Relaxed structures: HfPtS4

A uniaxial stress strained HfPtS4 along [100]. Positive strain is tensile. Indices refer to the conventional cell of the ordered crystal (P2/m). On the hexagonal axes of the simpler crystal in which Hf and Pt aren't told apart, [100] is of the type <0001>. The atoms and the rest of the lattice relaxed, so that the only stress is the imposed one.

HfPtS4 (P2/m), -1.5% uniaxial strain along [100], relaxed in PBE+D3(BJ) (VASP):
{"group": "P2/m", "cell": {"a": 5.549, "b": 3.595, "c": 5.876, "beta": 92.26}, "sites": [["Hf", "1f", 0, 0.5, 0.5], ["Pt", "1a", 0, 0, 0], ["S", "2m", 0.2673, 0, 0.6804], ["S", "2n", 0.2495, 0.5, 0.1499]]}

HfPtS4 (P2/m), +1.5% uniaxial strain along [100], relaxed in PBE+D3(BJ) (VASP):
{"group": "P2/m", "cell": {"a": 5.717, "b": 3.585, "c": 5.851, "beta": 92.29}, "sites": [["Hf", "1f", 0, 0.5, 0.5], ["Pt", "1a", 0, 0, 0], ["S", "2m", 0.2611, 0, 0.6805], ["S", "2n", 0.2446, 0.5, 0.1495]]}

HfPtS4 (P2/m), +3% uniaxial strain along [100], relaxed in PBE+D3(BJ) (VASP):
{"group": "P2/m", "cell": {"a": 5.802, "b": 3.581, "c": 5.843, "beta": 92.31}, "sites": [["Hf", "1f", 0, 0.5, 0.5], ["Pt", "1a", 0, 0, 0], ["S", "2m", 0.2579, 0, 0.6806], ["S", "2n", 0.2419, 0.5, 0.1494]]}

HfPtS4 (P2/m), +3% uniaxial strain along [100], other dimensions held, relaxed in PBE+D3(BJ) (VASP):
{"group": "P2/m", "cell": {"a": 5.802, "b": 3.589, "c": 5.862, "beta": 92.35}, "sites": [["Hf", "1f", 0, 0.5, 0.5], ["Pt", "1a", 0, 0, 0], ["S", "2m", 0.257, 0, 0.681], ["S", "2n", 0.241, 0.5, 0.1496]]}
